Relaxed structures: Ta4VMoC4

One point defect at a time was put into Ta4VMoC4: C vacancy (next to 1 Mo, 3 Ta and 2 V); Ta vacancy (site 1 of 2). The perfect cell has 30 atoms. Its lattice was held, and the atoms relaxed.

Ta4VMoC4 (P-1), relaxed in r2SCAN:
{"group": "P-1", "cell": {"a": 3.101, "b": 5.378, "c": 7.511, "alpha": 96.84, "beta": 101.91, "gamma": 90.0}, "sites": [["C", "2i", 0.0845, 0.6895, 0.169], ["C", "2i", 0.414, 0.7991, 0.828], ["Mo", "1a", 0, 0, 0], ["Ta", "2i", 0.1672, 0.3893, "1/3"], ["Ta", "2i", 0.3334, 0.1122, 0.6675], ["V", "1e", 0.5, 0.5, 0]]}

Ta4VMoC4 (P-1), relaxed in PBEsol:
{"group": "P-1", "cell": {"a": 3.081, "b": 5.343, "c": 7.477, "alpha": 96.84, "beta": 101.89, "gamma": 90.0}, "sites": [["C", "2i", 0.0839, 0.6892, 0.1678], ["C", "2i", 0.4145, 0.7994, 0.829], ["Mo", "1a", 0, 0, 0], ["Ta", "2i", 0.1671, 0.3894, 0.3332], ["Ta", "2i", 0.3336, 0.1122, 0.6679], ["V", "1e", 0.5, 0.5, 0]]}

A neutral C vacancy (next to 1 Mo, 3 Ta and 2 V) in Ta4VMoC4 (P-1), 30-atom cell, relaxed in r2SCAN:
29
Lattice="0.6604 -3.1007 -5.3378 7.3489 1.5503 0.0081 -0.6604 -6.2014 5.3378" pbc="T T T"
C 6.588 -1.55 -3.669
Ta 2.871 -3.102 -3.244
V 7.634 -3.165 -2.707
Ta 5.154 -4.641 -2.073
Ta 5.211 -1.548 -2.076
C 1.44 -6.2 -1.65
C 6.216 -6.201 -1.061
C 6.244 -3.098 -1.069
C 6.248 0 -1.076
Ta 2.509 -7.757 -0.588
Ta 2.512 -4.648 -0.588
Ta 2.528 -1.564 -0.597
Mo 0.007 -6.197 -0.003
Mo 7.316 -1.542 0.033
Mo 0.024 -0.021 0.019
Ta 4.821 -6.2 0.595
Ta 4.841 -3.102 0.607
Ta 4.82 0.011 0.585
C 1.127 -7.768 1.089
C 1.13 -4.651 1.073
C 1.133 -1.544 1.083
C 5.904 -4.662 1.672
C 5.921 -1.533 1.655
Ta 2.178 -6.225 2.093
Ta 2.164 -3.091 2.077
V 6.96 -6.123 2.629
V -0.313 -4.652 2.686
Ta 4.493 -4.644 3.27
C 0.784 -6.205 3.684

A neutral C vacancy (next to 1 Mo, 3 Ta and 2 V) in Ta4VMoC4 (P-1), 30-atom cell, relaxed in PBEsol:
29
Lattice="0.6568 -3.0811 -5.3026 7.3166 1.5406 0.009 -0.6568 -6.1623 5.3026" pbc="T T T"
C 6.565 -1.54 -3.643
Ta 2.855 -3.082 -3.217
V 7.601 -3.142 -2.688
Ta 5.132 -4.614 -2.061
Ta 5.185 -1.538 -2.061
C 1.425 -6.16 -1.64
C 6.198 -6.163 -1.052
C 6.224 -3.078 -1.06
C 6.227 0 -1.066
Ta 2.496 -7.708 -0.582
Ta 2.5 -4.617 -0.587
Ta 2.515 -1.554 -0.594
Mo 0.007 -6.158 -0.003
Mo 7.283 -1.533 0.037
Mo 0.021 -0.019 0.018
Ta 4.804 -6.162 0.593
Ta 4.82 -3.083 0.602
Ta 4.803 0.011 0.583
C 1.114 -7.718 1.082
C 1.118 -4.62 1.062
C 1.123 -1.535 1.073
C 5.9 -1.526 1.645
C 5.886 -4.63 1.662
Ta 2.168 -6.183 2.078
Ta 2.153 -3.073 2.065
V 6.932 -6.09 2.615
V -0.314 -4.623 2.666
Ta 4.474 -4.616 3.248
C 0.773 -6.166 3.659

A neutral Ta vacancy (site 1 of 2) in Ta4VMoC4 (P-1), 30-atom cell, relaxed in r2SCAN:
29
Lattice="0.6604 -3.1007 -5.3378 7.3489 1.5503 0.0081 -0.6604 -6.2014 5.3378" pbc="T T T"
C 6.52 -1.585 -3.665
Ta 2.791 -3.125 -3.248
V 7.603 -3.14 -2.639
V 0.363 -1.548 -2.608
Ta 5.127 -4.648 -2.079
Ta 5.169 -1.549 -2.063
C 1.439 -3.097 -1.653
C 1.484 -6.203 -1.645
C 6.219 -6.199 -1.077
C 6.212 -3.104 -1.065
C 6.246 -0.003 -1.064
Ta 2.519 -7.786 -0.612
Ta 2.511 -4.607 -0.606
Mo 0.016 -6.199 -0.021
Mo 0.057 -3.065 -0.033
Mo 0.045 -0.022 -0.043
Ta 4.883 -6.207 0.6
Ta 4.878 -3.103 0.615
Ta 4.853 -0.007 0.603
C 1.136 -7.756 1.074
C 1.149 -4.653 1.066
C 1.108 -1.539 1.066
C 5.899 -4.628 1.658
C 5.896 -1.545 1.668
Ta 2.17 -3.064 2.036
Ta 2.157 -6.207 2.123
V 6.978 -3.062 2.687
Ta 4.497 -4.672 3.274
C 0.776 -6.202 3.691

A neutral Ta vacancy (site 1 of 2) in Ta4VMoC4 (P-1), 30-atom cell, relaxed in PBEsol:
29
Lattice="0.6568 -3.0811 -5.3026 7.3166 1.5406 0.009 -0.6568 -6.1623 5.3026" pbc="T T T"
C 6.507 -1.571 -3.639
Ta 2.78 -3.106 -3.225
V 7.577 -3.115 -2.621
V 0.353 -1.541 -2.603
Ta 5.111 -4.618 -2.065
Ta 5.143 -1.538 -2.054
C 1.47 -6.164 -1.637
C 1.434 -3.067 -1.638
C 6.197 -6.16 -1.068
C 6.191 -3.081 -1.055
C 6.219 -0.005 -1.055
Ta 2.503 -7.736 -0.608
Ta 2.494 -4.581 -0.601
Mo 0.014 -6.161 -0.019
Mo 0.047 -3.051 -0.028
Mo 0.036 -0.02 -0.034
Ta 4.857 -6.167 0.596
Ta 4.853 -3.083 0.61
Ta 4.831 -0.004 0.601
C 1.107 -1.528 1.049
C 1.121 -7.707 1.065
C 1.134 -4.625 1.062
C 5.884 -4.601 1.649
C 5.881 -1.535 1.656
Ta 2.162 -3.046 2.026
Ta 2.148 -6.168 2.109
V 6.955 -3.045 2.667
Ta 4.478 -4.639 3.252
C 0.771 -6.174 3.672
